Cubic RbAg3Cl4 from first principles

This crystal was modelled from RbCl (Fm-3m) by replacing 75% of the Rb by Ag in an ordered pattern.

Quantum ESPRESSO relaxed the cell in PBEsol, with GBRV 1.5 ultrasoft PBEsol pseudopotentials, cutoffs of 50 Ry for the orbitals and 400 Ry for the density, and Gaussian smearing of 0.02 eV. That geometry also served for the hybrid PBE0@PBE (GPAW). A copy was also relaxed with the machine-learned potential PET-OMAD-S.

Computing times, on virtual CPUs of a shared server
Method | k-points | One run
PBEsol (Quantum ESPRESSO) | 4×4×4 | 3.1 min on 1 CPU
PBE0@PBE (GPAW) | 2×2×2 | not given
PET-OMAD-S | n/a | under 1 s on 1 CPU
One run is the wall time to compute the 8-atom cell from scratch, at fixed geometry with those k-points, plus any analysis of its bands, orbitals and charges, which differs between methods.

A machine-learned potential finds that this structure, once disturbed, distorts and gains at least 120 meV per atom.

Property | Method and value
Band gap (eV) | PBEsol gives 0.95, PBE0@PBE gives 3.34
Formation energy (eV/atom) | PBEsol gives −0.678, PET-OMAD-S gives −0.667
Volume per atom (Å³) | PBEsol gives 23.44, PET-OMAD-S gives 23.48
Bulk modulus (GPa) | PBEsol gives 39, PET-OMAD-S gives 35
Harmonic-mean electron mass (m_e) | PBEsol gives 0.278
Harmonic-mean hole mass (m_e) | PBEsol gives 0.82

In PBEsol the gap is indirect; the valence edge is mainly Cl p and Ag d; the conduction edge is mainly Ag s.

At 0 K, PBEsol finds it unstable, with imaginary vibration at the zone centre (down to 46i cm⁻¹).

The crystal is cubic (Pm-3m). Its primitive cell in extended XYZ format, in Å:
8
Lattice="0 -5.7239 0 0 0 5.7239 -5.7239 0 0" pbc="T T T"
Cl -2.862 -2.862 2.862
Cl 0 -2.862 0
Cl 0 0 2.862
Cl -2.862 0 0
Ag 0 0 0
Ag -2.862 0 2.862
Ag -2.862 -2.862 0
Rb 0 -2.862 2.862

Rb has 6 Cl at 2.86 Å; Ag has 6 Cl at 2.86 Å.